Relaxed structures: SnGeO4

One point defect at a time was put into SnGeO4: O vacancy (next to 3 Ge); Ge vacancy; Sn vacancy. The perfect cell has 24 atoms. Its lattice was held, and the atoms relaxed.

SnGeO4 (Pmn21), relaxed in PBEsol (GPAW):
{"group": "Pmn2_1", "cell": {"a": 3.059, "b": 9.232, "c": 4.578}, "sites": [["Ge", "2a", 0, 0.1147, 0.0014], ["O", "2a", 0, 0.2627, 0.2876], ["O", "2a", 0, 0.4674, 0.6978], ["O", "2a", 0, 0.7938, 0.3197], ["O", "2a", 0, 0.9758, 0.6963], ["Sn", "2a", 0, 0.6359, 0.9973]]}

A neutral O vacancy (next to 3 Ge) in SnGeO4 (Pmn21), 24-atom cell, relaxed in PBEsol (GPAW):
23
Lattice="-3.0585 -4.5782 0 3.0585 -4.5782 0 0 0 9.2316" pbc="T T T"
O -0.075 -7.843 0.232
O 0.075 -3.265 0.232
Ge 1.529 -6.754 0.964
Ge 1.529 -2.309 1.07
O -0.06 -6.017 1.906
O 0.06 -1.439 1.906
O 1.529 -3.606 2.447
O -1.529 -3.519 2.427
Sn 0.022 -9.12 3.334
Sn -0.022 -4.542 3.334
O 1.529 -5.448 4.308
O -1.529 -5.445 4.371
O -0.002 -7.776 4.933
O 0.002 -3.198 4.933
Sn 1.529 -6.818 5.819
Sn 1.529 -2.291 5.875
O 0.009 -5.968 6.882
O -0.009 -1.389 6.882
O 1.529 -3.874 7.32
O -1.529 -3.747 7.294
Ge -3.001 -4.563 8.151
Ge -0.058 -4.563 8.151
O -1.529 -5.481 8.994

A neutral Ge vacancy in SnGeO4 (Pmn21), 24-atom cell, spin-polarized, relaxed in PBEsol (GPAW):
23
Lattice="-3.0585 -4.5782 0 3.0585 -4.5782 0 0 0 9.2316" pbc="T T T"
O 0 -7.744 0.226
O 0 -3.282 0.33
Ge -1.532 -2.302 1.063
Ge 1.532 -2.302 1.063
O 0 -1.451 1.893
O 0 -6.03 1.953
O -1.557 -3.597 2.43
O 1.557 -3.597 2.43
Sn 0 -4.537 3.344
Sn 0 0.001 3.386
O -1.512 -5.491 4.291
O 1.512 -5.491 4.291
O 0 -3.162 4.842
O 0 -7.809 4.977
Sn -1.545 -6.829 5.87
Sn 1.545 -6.829 5.87
O 0 -1.141 6.659
O 0 -5.879 6.763
O -1.248 -3.62 7.38
O 1.248 -3.62 7.38
Ge 0 -4.712 8.271
O -1.45 -5.643 8.944
O 1.45 -5.643 8.944

A neutral Sn vacancy in SnGeO4 (Pmn21), 24-atom cell, spin-polarized, relaxed in PBEsol (GPAW):
23
Lattice="-3.0585 -4.5782 0 3.0585 -4.5782 0 0 0 9.2316" pbc="T T T"
O 0 -7.809 0.302
O 0 -3.266 0.273
Ge -1.525 -6.85 1.077
Ge 1.525 -6.85 1.077
O 0 -5.88 1.775
O 0 -1.348 1.803
O -1.488 -3.293 2.622
O 1.488 -3.293 2.622
Sn 0 -4.537 3.338
O -1.503 -5.707 4.146
O 1.503 -5.707 4.146
O 0 -7.945 5.018
O 0 -3.388 5.051
Sn -1.535 -2.305 5.835
Sn 1.535 -2.305 5.835
O 0 -1.292 6.73
O 0 -5.868 6.786
O -1.541 -3.718 7.375
O 1.541 -3.718 7.375
Ge 0 -4.593 8.167
Ge 0 -0.012 8.159
O -1.555 -5.523 8.957
O 1.555 -5.523 8.957
